Monoclinic CoMn3Te4 from first principles

CoMn3Te4 was derived from CrMn3Te4 (C2/m; itself made from MnTe by substitution) by replacing Cr by Co.

Structure relaxed by PBE in the program VASP. Relaxed separately: the machine-learned potential MACE-MPA-0.

Computing times, on virtual CPUs of a shared Intel Xeon (Granite Rapids) server
Method | k-points | One run
PBE (VASP) | 9×9×6 | not given
r2SCAN (our DFT code) | 9×9×6 | 2.6 min on 6 CPUs
MACE-MPA-0 | n/a | under 1 s on 1 CPU
One run is the wall time to compute the 8-atom cell from scratch, at fixed geometry with those k-points, plus any analysis of its bands, orbitals and charges, which differs between methods.

The density of states is a broadened average over interpolated bands, and can be 20% or more from the value at the Fermi level itself. The formation energy's elemental references include antiferromagnetic fcc Mn. Bulk CoMn3Te4 was computed with one antiparallel order, which can lower its symmetry. At its relaxed geometry under PBE, the parallel order ends about 110 meV per magnetic atom higher, and no other order was tried.

The crystal is monoclinic (C2/m). Its primitive cell in extended XYZ format, in Å:
8
Lattice="6.9595 -2.0351 -0.2897 6.9595 2.0351 -0.2897 -3.3084 0 6.2217" pbc="T T T"
Co 0 0 0
Mn 7.936 0 4.281
Mn 2.675 0 1.362
Mn 5.305 0 2.821
Te 10.39 0 2.916
Te 5.422 0 5.597
Te 5.189 0 0.045
Te 0.221 0 2.727

Property | PBE | MACE-MPA-0
Formation energy (eV/atom) | −0.084 | −0.095
Spin moment per atom (μB) | 0.35 | n/a
Volume per atom (Å³) | 21.54 | 21.65
Bulk modulus (GPa) | n/a | 40
Density of states at E_F (states/eV per atom) | 0.51 | n/a

It has no band gap in PBE, and the states at the Fermi level are mainly Co d, Mn d and Te p.

At 0 K, MACE-MPA-0 finds no imaginary vibration in a supercell of 64 atoms.